Hexagonal Ta2CdC from first principles

Ta2CdC was built from Ti2CdC (P63/mmc) by replacing Ti by Ta.

Structure relaxed by r2SCAN in our DFT code. Relaxed separately: the hybrid HSE06 (our DFT code) and PBEsol (our DFT code).

Computing times, on virtual CPUs of a shared AMD EPYC server
Method | k-points | One run
r2SCAN (our DFT code) | 13×13×3 | 52 s on 1 CPU
PBEsol (our DFT code) | 13×13×3 | 30 s on 1 CPU
rSCAN (VASP) | 13×13×3 | not given
HSE06 (our DFT code) | 11×11×3 | 52 s on 6 CPUs
One run is the wall time to compute the 8-atom cell from scratch, at fixed geometry with those k-points, plus any analysis of its bands, orbitals and charges, which differs between methods.

The formation energy's elemental references include diamond-cubic C. The resistivity is only the part that phonons cause in a perfect, ordered crystal, by the Boltzmann equation with harmonic phonons and no thermal expansion. In tests, half of 74 compounds measured 1.1 to 2 times r2SCAN's value, or 1.2 to 2.1 times PBEsol's, in part from their defects. A quarter measured more, carbides often several times as much, and a few about a third less than was computed. Spin-orbit coupling is left out, and can matter with Ta: in tests with Ta, W, Re, Ir and Pt, leaving it out put the resistivity 4 to 36% low. The mean over directions is the inverse of the mean conductivity, and is near a polycrystal's value. HSE06 tends to make a metal's bands too wide and its moments too large, so a GGA is often nearer to measurement.

data_Ta2CdC
_symmetry_space_group_name_H-M 'P63/mmc'
_symmetry_Int_Tables_number 194
_cell_length_a 3.125
_cell_length_b 3.125
_cell_length_c 14.629
_cell_angle_alpha 90
_cell_angle_beta 90
_cell_angle_gamma 120
loop_
_atom_site_label
_atom_site_fract_x
_atom_site_fract_y
_atom_site_fract_z
C1 0 0 0
Ta1 0.6667 0.3333 0.0821
Cd1 0.3333 0.6667 0.25

At 0 K, r2SCAN finds no imaginary vibration in a supercell of 400 atoms.

Method | Formation energy (eV/atom) | Volume per atom (Å³) | Resistivity from phonons at 300 K (mean over directions), in μΩ cm | Bulk modulus (GPa)
r2SCAN | −0.414 | 15.46 | 41.5 | n/a
HSE06 | −0.456 | 15.45 | n/a | n/a
PBEsol | −0.400 | 15.19 | 39.9 | 183

It has no band gap in r2SCAN, and the states at the Fermi level are mainly Ta d. It has none in HSE06 either.